Relaxed structures: W2Mo2S7Te

In W2Mo2S7Te, one S atom in 21 (site 5 of 7) was replaced by N, Cl or As. All runs used one cell of 36 atoms, in which the atoms and the lattice relaxed.

N substituting for S (site 5 of 7) in W2Mo2S7Te (P3m1), 1 in 21, relaxed in r2SCAN+D3(BJ):
{"group": "P31m", "cell": {"a": 5.547, "c": 25.039}, "sites": [["Mo", "1a", 0, 0, 0.379], ["Mo", "1a", 0, 0, 0.8668], ["Mo", "2b", "1/3", "2/3", 0.3788], ["Mo", "2b", "1/3", "2/3", 0.8666], ["N", "1a", 0, 0, 0.6664], ["S", "1a", 0, 0, 0.1973], ["S", "1a", 0, 0, 0.5589], ["S", "2b", "1/3", "2/3", 0.1973], ["S", "2b", "1/3", "2/3", 0.5667], ["S", "2b", "1/3", "2/3", 0.6876], ["S", "3c", 0, 0.666, 0.4405], ["S", "3c", 0, 0.6665, 0.9282], ["S", "3c", 0, 0.6669, 0.3173], ["S", "3c", 0, 0.6673, 0.8049], ["Te", "1a", 0, 0, 0.0584], ["Te", "2b", "1/3", "2/3", 0.0584], ["W", "3c", 0, 0.6667, 0.1367], ["W", "3c", 0, 0.6851, 0.6265]]}

N substituting for S (site 5 of 7) in W2Mo2S7Te (P3m1), 1 in 21, relaxed in rVV10:
{"group": "P31m", "cell": {"a": 5.631, "c": 25.218}, "sites": [["Mo", "1a", 0, 0, 0.1338], ["Mo", "1a", 0, 0, 0.6205], ["Mo", "2b", "1/3", "2/3", 0.134], ["Mo", "2b", "1/3", "2/3", 0.6207], ["N", "1a", 0, 0, 0.3337], ["S", "1a", 0, 0, 0.4418], ["S", "1a", 0, 0, 0.8018], ["S", "2b", "1/3", "2/3", 0.312], ["S", "2b", "1/3", "2/3", 0.4338], ["S", "2b", "1/3", "2/3", 0.8018], ["S", "3c", 0, 0.3327, 0.1961], ["S", "3c", 0, 0.333, 0.6826], ["S", "3c", 0, 0.3335, 0.0719], ["S", "3c", 0, 0.3341, 0.5586], ["Te", "1a", 0, 0, 0.9422], ["Te", "2b", "1/3", "2/3", 0.9422], ["W", "3c", 0, 0.315, 0.3735], ["W", "3c", 0, 0.3333, 0.863]]}

Cl substituting for S (site 5 of 7) in W2Mo2S7Te (P3m1), 1 in 21, relaxed in r2SCAN+D3(BJ):
{"group": "P31m", "cell": {"a": 5.571, "c": 25.118}, "sites": [["Cl", "1a", 0, 0, 0.3129], ["Mo", "1a", 0, 0, 0.1325], ["Mo", "1a", 0, 0, 0.6212], ["Mo", "2b", "1/3", "2/3", 0.1325], ["Mo", "2b", "1/3", "2/3", 0.6211], ["S", "1a", 0, 0, 0.4355], ["S", "1a", 0, 0, 0.8035], ["S", "2b", "1/3", "2/3", 0.3146], ["S", "2b", "1/3", "2/3", 0.44], ["S", "2b", "1/3", "2/3", 0.8035], ["S", "3c", 0, 0.3331, 0.5599], ["S", "3c", 0, 0.3334, 0.1936], ["S", "3c", 0, 0.3335, 0.6825], ["S", "3c", 0, 0.3335, 0.0714], ["Te", "1a", 0, 0, 0.9417], ["Te", "2b", "1/3", "2/3", 0.9417], ["W", "3c", 0, 0.3333, 0.8639], ["W", "3c", 0, 0.3489, 0.3774]]}

Cl substituting for S (site 5 of 7) in W2Mo2S7Te (P3m1), 1 in 21, relaxed in rVV10:
{"group": "P31m", "cell": {"a": 5.656, "c": 25.299}, "sites": [["Cl", "1a", 0, 0, 0.3122], ["Mo", "1a", 0, 0, 0.1328], ["Mo", "1a", 0, 0, 0.621], ["Mo", "2b", "1/3", "2/3", 0.1329], ["Mo", "2b", "1/3", "2/3", 0.6209], ["S", "1a", 0, 0, 0.4359], ["S", "1a", 0, 0, 0.8025], ["S", "2b", "1/3", "2/3", 0.3143], ["S", "2b", "1/3", "2/3", 0.4409], ["S", "2b", "1/3", "2/3", 0.8025], ["S", "3c", 0, 0.3331, 0.5593], ["S", "3c", 0, 0.3334, 0.1944], ["S", "3c", 0, 0.3335, 0.6827], ["S", "3c", 0, 0.3335, 0.0713], ["Te", "1a", 0, 0, 0.9421], ["Te", "2b", "1/3", "2/3", 0.9421], ["W", "3c", 0, 0.3333, 0.8634], ["W", "3c", 0, 0.3498, 0.3777]]}

As substituting for S (site 5 of 7) in W2Mo2S7Te (P3m1), 1 in 21, spin-polarized, relaxed in r2SCAN+D3(BJ):
{"group": "P31m", "cell": {"a": 5.581, "c": 25.022}, "sites": [["As", "1a", 0, 0, 0.3091], ["Mo", "1a", 0, 0, 0.1328], ["Mo", "1a", 0, 0, 0.6214], ["Mo", "2b", "1/3", "2/3", 0.1328], ["Mo", "2b", "1/3", "2/3", 0.6214], ["S", "1a", 0, 0, 0.4379], ["S", "1a", 0, 0, 0.8028], ["S", "2b", "1/3", "2/3", 0.3163], ["S", "2b", "1/3", "2/3", 0.4392], ["S", "2b", "1/3", "2/3", 0.8028], ["S", "3c", 0, 0.3329, 0.1944], ["S", "3c", 0, 0.3332, 0.56], ["S", "3c", 0, 0.3334, 0.6828], ["S", "3c", 0, 0.3334, 0.0714], ["Te", "1a", 0, 0, 0.9412], ["Te", "2b", "1/3", "2/3", 0.9412], ["W", "3c", 0, 0.3333, 0.8631], ["W", "3c", 0, 0.335, 0.3775]]}

As substituting for S (site 5 of 7) in W2Mo2S7Te (P3m1), 1 in 21, spin-polarized, relaxed in rVV10:
{"group": "P31m", "cell": {"a": 5.666, "c": 25.249}, "sites": [["As", "1a", 0, 0, 0.6913], ["Mo", "1a", 0, 0, 0.3786], ["Mo", "1a", 0, 0, 0.8674], ["Mo", "2b", "1/3", "2/3", 0.3786], ["Mo", "2b", "1/3", "2/3", 0.8674], ["S", "1a", 0, 0, 0.198], ["S", "1a", 0, 0, 0.5612], ["S", "2b", "1/3", "2/3", 0.198], ["S", "2b", "1/3", "2/3", 0.5599], ["S", "2b", "1/3", "2/3", 0.6835], ["S", "3c", 0, 0.6666, 0.9291], ["S", "3c", 0, 0.6666, 0.317], ["S", "3c", 0, 0.6668, 0.4403], ["S", "3c", 0, 0.6671, 0.8055], ["Te", "1a", 0, 0, 0.0585], ["Te", "2b", "1/3", "2/3", 0.0585], ["W", "3c", 0, 0.665, 0.622], ["W", "3c", 0, 0.6667, 0.1373]]}
